Cubic Ba3CaBr8 from first principles

This crystal was built from CaF2 (Fm-3m) by replacing 75% of the Ca by Ba in an ordered pattern, then replacing F by Br.

How was it computed?
We optimised the atoms and lattice with plane-wave PBE in Quantum ESPRESSO, keeping the symmetry. We then ran the hybrid HSE06@PBE (GPAW) on the result. For comparison we relaxed it with the machine-learned potential PET-MAD-S 1.6+D3(BJ).

Computing times, on virtual CPUs of a shared server
Method | k-points | One run
PBE (Quantum ESPRESSO) | 3×3×3 | 4.2 min on 2 CPUs
r2SCAN (VASP) | 3×3×3 | not given
HSE06@PBE (GPAW) | 2×2×2 | not given
PET-MAD-S 1.6+D3(BJ) | n/a | under 1 s on 1 CPU
One run is the wall time to compute the 12-atom cell from scratch, at fixed geometry with those k-points, plus any analysis of its bands, orbitals and charges, which differs between methods.

A machine-learned potential finds that this structure, once disturbed, distorts and gains at least 8 meV per atom. The formation energy's elemental references include the Br2 molecule.

What does the calculation predict?
Property | Method and value
Band gap (eV) | PBE gives 3.87, HSE06@PBE gives 4.93
Formation energy (eV/atom) | PBE gives −2.268, PET-MAD-S 1.6+D3(BJ) gives −2.677
Volume per atom (Å³) | PBE gives 37.03, PET-MAD-S 1.6+D3(BJ) gives 35.52
Mean static permittivity | PBE gives 11.7
Bulk modulus (GPa) | PET-MAD-S 1.6+D3(BJ) gives 30
Mean electronic permittivity | PBE gives 3.32

In PBE the gap is direct; the valence edge is mainly Br p; the conduction edge is mainly Ba d and Ca s.

What is known of its stability?
At 0 K, PBE finds it unstable, with imaginary vibration at the zone centre (down to 33i cm⁻¹).

Where are the atoms?
{"space_group": "Pm-3m (No. 221)", "abc_angstrom": [7.631, 7.631, 7.631], "angles": [90, 90, 90], "sites": [["Br", "8g", 0.2412, 0.2412, 0.2412], ["Ba", "3c", 0, 0.5, 0.5], ["Ca", "1a", 0, 0, 0]]}